Relaxed structures: CoNi

One point defect at a time was put into CoNi: Co vacancy; Ni-on-Co antisite. The perfect cell has 32 atoms. Its lattice was held, and the atoms relaxed.

A neutral Co vacancy in CoNi (R-3m), 32-atom cell, spin-polarized, relaxed in r2SCAN (VASP):
{"group": "R-3m", "cell": {"a": 9.813, "c": 12.202}, "sites": [["Co", "9e", 0, 0.5, 0], ["Co", "18f", 0, 0.2464, 0], ["Co", "18h", 0.0827, 0.1654, 0.6673], ["Ni", "3b", 0, 0, 0.5], ["Ni", "9d", 0, 0.5, 0.5], ["Ni", "18g", 0, 0.2502, 0.5], ["Ni", "18h", 0.0828, 0.1656, 0.1645]]}

A neutral Co vacancy in CoNi (R-3m), 32-atom cell, spin-polarized, relaxed in PBEsol (Quantum ESPRESSO):
{"group": "R-3m", "cell": {"a": 9.763, "c": 12.059}, "sites": [["Co", "9e", 0, 0.5, 0], ["Co", "18f", 0, 0.2466, 0], ["Co", "18h", 0.0827, 0.1654, 0.6672], ["Ni", "3b", 0, 0, 0.5], ["Ni", "9d", 0, 0.5, 0.5], ["Ni", "18g", 0, 0.2502, 0.5], ["Ni", "18h", 0.0829, 0.1659, 0.165]]}

A neutral Ni-on-Co antisite in CoNi (R-3m), 32-atom cell, spin-polarized, relaxed in r2SCAN (VASP):
{"group": "R-3m", "cell": {"a": 9.813, "c": 12.202}, "sites": [["Co", "9e", 0, 0.5, 0], ["Co", "18f", 0, 0.2506, 0], ["Co", "18h", 0.0831, 0.1663, 0.6667], ["Ni", "3a", 0, 0, 0], ["Ni", "3b", 0, 0, 0.5], ["Ni", "9d", 0, 0.5, 0.5], ["Ni", "18g", 0, 0.2499, 0.5], ["Ni", "18h", 0.0833, 0.1667, 0.1662]]}

A neutral Ni-on-Co antisite in CoNi (R-3m), 32-atom cell, spin-polarized, relaxed in PBEsol (Quantum ESPRESSO):
{"group": "R-3m", "cell": {"a": 9.763, "c": 12.059}, "sites": [["Co", "9e", 0, 0.5, 0], ["Co", "18f", 0, 0.2504, 0], ["Co", "18h", 0.0832, 0.1663, 0.6667], ["Ni", "3a", 0, 0, 0], ["Ni", "3b", 0, 0, 0.5], ["Ni", "9d", 0, 0.5, 0.5], ["Ni", "18g", 0, 0.2499, 0.5], ["Ni", "18h", 0.0835, 0.1671, 0.1668]]}
